Au2Cu2Al3InTe8 (C2)

This crystal was modelled from AuCuIn2Te4 (I-4) by replacing 75% of the In by Al in an ordered pattern.

VASP relaxed the cell in r2SCAN, with PBE PAW potentials (Al, Cu, In_d, Te, Au), a 500 eV cutoff, Gaussian smearing of 0.02 eV. That geometry also served for the hybrid HSE06 (VASP).

Computing times, on virtual CPUs of a shared Intel Xeon server
Method | k-points | One run
r2SCAN (VASP) | 4×4×3 | 3.5 min on 16 CPUs
CAM-B3LYP (VASP) | 2×2×2 | 7.2 min on 8 CPUs
HSE06 (VASP) | 2×2×2 | 5.1 min on 8 CPUs
One run is the wall time to compute the 16-atom cell from scratch, at fixed geometry with those k-points, plus any analysis of its bands, orbitals and charges, which differs between methods.

Spin-orbit coupling is left out of the properties listed below, though the crystal holds Te.

The crystal is monoclinic (C2). Its primitive cell in POSCAR format:
Au2Cu2Al3InTe8
1.0
-3.0924 3.092 6.1492
3.0924 -3.092 6.1492
6.1867 6.1859 0
Cu Al In Te Au
2 3 1 8 2
Direct
0.0026 0.9976 0.0045
0.4976 0.5026 0.4955
0.5009 0.4988 0.0028
0.9988 0.0009 0.4972
0.4992 0.9992 0.25
0.0002 0.5002 0.75
0.8699 0.3597 0.0065
0.3728 0.8674 0.493
0.3841 0.3715 0.2534
0.8823 0.8922 0.7545
0.8597 0.3699 0.4935
0.3674 0.8728 0.007
0.8715 0.8841 0.2466
0.3922 0.3823 0.7455
0.0032 0.5032 0.25
0.4978 0.9978 0.75

Band gap (eV): r2SCAN gives 0.90, HSE06 gives 1.38
Formation energy (eV/atom): r2SCAN gives −0.370
Volume per atom (Å³): r2SCAN gives 29.41
Harmonic-mean electron mass (m_e): r2SCAN gives 0.092

In r2SCAN the gap is direct in this ordered cell; the valence edge is mainly Te p and Cu d. CAM-B3LYP typically makes a semiconductor's gap 2.5 eV too wide. The hybrid CAM-B3LYP in the program VASP disagrees on the band gap, giving 3.84 eV. vdW-DF3-opt2 typically makes a semiconductor's gap 1.2 eV too narrow. VdW-DF3-opt2 in the program Quantum ESPRESSO disagrees on the band gap, giving 0.43 eV.

At 0 K, the machine-learned potential PET-OMat-S finds no imaginary vibration at the zone centre. Its r2SCAN energy of mixing from AuCuIn2Te4 and AuCuAl2Te4 in the I-4 structure is +6 meV/atom.